Relaxed structures: HfSiO4

The amount of In in HfSiO4 was varied, by putting it in place of one Hf atom in cells of 36 and 24 atoms. In each cell the atoms and the lattice relaxed.

In substituting for Hf in HfSiO4 (P63mc), 16.7% In, spin-polarized, relaxed in PBE (VASP):
{"group": "P31m", "cell": {"a": 10.141, "c": 9.53}, "sites": [["Hf", "2b", "1/3", "2/3", 0.0621], ["Hf", "3c", 0, 0.6651, 0.5616], ["In", "1a", 0, 0, 0.0618], ["O", "1a", 0, 0, 0.2743], ["O", "2b", "1/3", "2/3", 0.2657], ["O", "3c", 0, 0.6608, 0.7645], ["O", "3c", 0, 0.8123, 0.9923], ["O", "3c", 0, 0.8483, 0.5027], ["O", "6d", 0.1508, 0.6597, 0.9926], ["O", "6d", 0.1812, 0.6666, 0.4938], ["Si", "1a", 0, 0, 0.443], ["Si", "2b", "1/3", "2/3", 0.437], ["Si", "3c", 0, 0.6631, 0.9366]]}

In substituting for Hf in HfSiO4 (P63mc), 25% In, spin-polarized, relaxed in PBE (VASP):
24
Lattice="5.7898 -0.0197 -0.0085 -2.9119 5.0462 0.0022 -0.028 -0.0078 18.7321" pbc="T T T"
O 3.567 0.537 0.288
O 2.247 2.804 0.308
In 0.345 3.562 0.571
O -0.301 3.218 2.45
Si 0.008 3.375 4.032
O 1.422 2.656 4.441
O 0.091 4.953 4.467
O -1.21 2.661 4.864
Hf 2.925 1.697 5.204
O 2.691 1.579 7.124
Si 2.655 1.567 8.756
O 2.648 0.029 9.295
O 1.318 2.337 9.284
O 3.972 2.33 9.342
Hf -0.235 3.262 9.969
O -0.199 3.275 11.908
Si -0.309 3.209 13.535
O 4.115 2.4 13.946
O 0.98 2.415 14.143
O -0.351 4.722 14.144
Hf 2.59 1.518 14.731
O 2.722 1.593 16.67
O -1.098 2.742 18.048
Si 3.28 1.904 18.175
